Relaxed structures: InGa2Al2P5

In InGa2Al2P5, one Ga atom in 6 was replaced by Cd or Sn. All runs used one cell of 30 atoms, in which the atoms and the lattice relaxed.

Cd substituting for Ga in InGa2Al2P5 (I-4m2), 1 in 6, relaxed in r2SCAN:
30
Lattice="-3.9354 -3.9337 0 3.9232 -7.8553 0 1.9677 1.9669 14.0509" pbc="T T T"
P 1.841 -7.863 1.513
P -1.854 -3.926 1.513
P 1.962 -3.928 1.6
Ga -0.019 -7.848 2.948
Ga 0.007 -3.941 2.948
Cd 0 0 2.952
P -0.006 -5.895 4.313
P -0.006 -9.71 4.391
P -0.006 -2.079 4.391
Al 1.962 -5.868 5.684
Al -1.968 -1.967 5.7
Al 1.961 -1.987 5.684
P 1.971 -7.843 7.044
P -1.983 -3.946 7.044
P 1.962 -3.928 7.073
Al 0.003 -7.865 8.393
Al -0.015 -3.924 8.393
Al 0 0 8.393
P -0.006 -5.895 9.741
P 3.933 -5.897 9.746
P -0.01 -1.959 9.746
Ga 1.963 -5.899 11.09
Ga -1.968 -1.967 11.098
Ga 1.961 -1.956 11.09
P 1.939 -7.864 12.432
P 1.962 -3.928 12.407
P 1.984 0.009 12.432
In 0.021 -3.938 14.037
In 3.902 -3.917 14.037
In 0 0 14.006

Cd substituting for Ga in InGa2Al2P5 (I-4m2), 1 in 6, relaxed in PBEsol:
30
Lattice="-3.9246 -3.921 0 3.9136 -7.831 0 1.9623 1.9605 14.0018" pbc="T T T"
P 1.853 -7.839 1.515
P -1.864 -3.913 1.515
P 1.957 -3.915 1.589
Ga -0.017 -7.824 2.93
Ga 0.006 -3.928 2.93
Cd 0 0 2.945
P -0.005 -5.876 4.288
P -0.005 -9.686 4.364
P -0.006 -2.066 4.364
Al 1.956 -5.85 5.658
Al -1.962 -1.96 5.676
Al 1.957 -1.981 5.658
P 1.967 -7.817 7.017
P -1.977 -3.934 7.017
P 1.957 -3.915 7.047
Al 0.005 -7.841 8.365
Al -0.016 -3.911 8.365
Al 0 0 8.365
P -0.005 -5.876 9.712
P 3.924 -5.879 9.719
P -0.01 -1.952 9.719
Ga 1.958 -5.882 11.056
Ga -1.962 -1.96 11.066
Ga 1.956 -1.949 11.056
P 1.935 -7.839 12.396
P 1.957 -3.915 12.37
P 1.979 0.008 12.396
In 0.022 -3.923 13.989
In 3.892 -3.908 13.989
In 0 0 13.96

Cd substituting for Ga in InGa2Al2P5 (I-4m2), 1 in 6, relaxed in HSE06:
30
Lattice="-3.9306 -3.9336 0 3.921 -7.8576 0 1.9653 1.9668 14.0844" pbc="T T T"
P 1.846 -7.865 1.508
P -1.855 -3.927 1.508
P 1.96 -3.929 1.594
Ga -0.014 -7.852 2.958
Ga 0.005 -3.94 2.958
Cd 0 0 2.966
P -0.005 -5.896 4.328
P -0.004 -9.714 4.409
P -0.006 -2.078 4.409
Al 1.961 -5.869 5.703
Al -1.965 -1.967 5.721
Al 1.96 -1.989 5.703
P 1.971 -7.844 7.061
P -1.98 -3.948 7.061
P 1.96 -3.929 7.091
Al 0.005 -7.867 8.41
Al -0.015 -3.925 8.41
Al 0 0 8.411
P -0.005 -5.896 9.758
P 3.931 -5.898 9.764
P -0.01 -1.959 9.764
Ga 1.961 -5.901 11.113
Ga -1.965 -1.967 11.124
Ga 1.96 -1.957 11.113
P 1.96 -3.929 12.439
P 1.937 -7.864 12.465
P 1.984 0.007 12.465
In 0 0 14.039
In 0.023 -3.938 14.07
In 3.898 -3.92 14.07

Sn substituting for Ga in InGa2Al2P5 (I-4m2), 1 in 6, relaxed in r2SCAN:
30
Lattice="-3.9721 -3.9434 0 3.9617 -7.8766 0 1.986 1.9717 13.9622" pbc="T T T"
P 1.805 -7.882 1.495
P -1.816 -3.938 1.495
P 1.981 -3.938 1.59
Ga -0.057 -7.845 2.933
Ga 0.047 -3.975 2.933
Sn 0 0 2.872
P -0.005 -5.91 4.305
P -0.012 -9.741 4.375
P 0.002 -2.079 4.375
Al 1.956 -5.899 5.673
Al -1.986 -1.972 5.692
Al 2.005 -1.977 5.673
P 1.982 -7.871 7.009
P -1.993 -3.949 7.009
P 1.981 -3.938 7.021
Al -0.003 -7.884 8.35
Al -0.007 -3.936 8.35
Al 0 0 8.346
P -0.005 -5.91 9.685
P 3.967 -5.913 9.685
P -0.005 -1.963 9.685
Ga 1.983 -5.915 11.019
Ga -1.986 -1.972 11.018
Ga 1.979 -1.962 11.019
P 1.981 -3.938 12.338
P 1.958 -7.888 12.358
P 2.004 0.011 12.358
In 0.02 -3.973 13.921
In 3.942 -3.903 13.921
In 0 0 13.877

Sn substituting for Ga in InGa2Al2P5 (I-4m2), 1 in 6, relaxed in PBEsol:
30
Lattice="-3.9557 -3.9378 0 3.9398 -7.8597 0 1.9779 1.9689 13.9263" pbc="T T T"
P 1.813 -7.865 1.488
P -1.829 -3.932 1.488
P 1.97 -3.93 1.575
Ga -0.056 -7.829 2.918
Ga 0.04 -3.969 2.918
Sn 0 0 2.883
P -0.008 -5.899 4.283
P -0.017 -9.716 4.356
P 0.001 -2.081 4.356
Al 1.941 -5.887 5.657
Al -1.978 -1.969 5.679
Al 1.999 -1.973 5.657
P 1.97 -7.854 6.99
P -1.986 -3.943 6.99
P 1.97 -3.93 7.001
Al -0.007 -7.869 8.332
Al -0.009 -3.929 8.332
Al 0 0 8.33
P -0.008 -5.899 9.665
P 3.945 -5.899 9.665
P -0.005 -1.961 9.665
Ga 1.97 -5.901 10.995
Ga -1.978 -1.969 10.992
Ga 1.969 -1.959 10.995
P 1.947 -7.87 12.326
P 1.97 -3.93 12.313
P 1.993 0.011 12.326
In 0 0 13.841
In 0.012 -3.966 13.884
In 3.928 -3.894 13.884

Sn substituting for Ga in InGa2Al2P5 (I-4m2), 1 in 6, relaxed in HSE06:
30
Lattice="-3.9564 -3.9484 0 3.9477 -7.8882 0 1.9782 1.9742 13.9705" pbc="T T T"
P 1.837 -7.892 1.498
P -1.846 -3.945 1.498
P 1.974 -3.944 1.579
Ga -0.047 -7.854 2.932
Ga 0.038 -3.982 2.932
Sn 0 0 2.907
P -0.004 -5.918 4.304
P -0.01 -9.755 4.371
P 0.001 -2.082 4.371
Al 1.947 -5.907 5.679
Al -1.978 -1.974 5.702
Al 2 -1.981 5.679
P 1.976 -7.882 7.008
P -1.985 -3.955 7.008
P 1.974 -3.944 7.019
Al -0.002 -7.894 8.351
Al -0.007 -3.942 8.351
Al 0 0 8.35
P -0.004 -5.918 9.684
P 3.952 -5.92 9.684
P -0.004 -1.969 9.684
Ga 1.976 -5.92 11.026
Ga -1.978 -1.974 11.025
Ga 1.972 -1.968 11.026
P 1.956 -7.896 12.367
P 1.974 -3.944 12.357
P 1.992 0.008 12.367
In 0.011 -3.979 13.931
In 3.936 -3.909 13.931
In 0 0 13.891
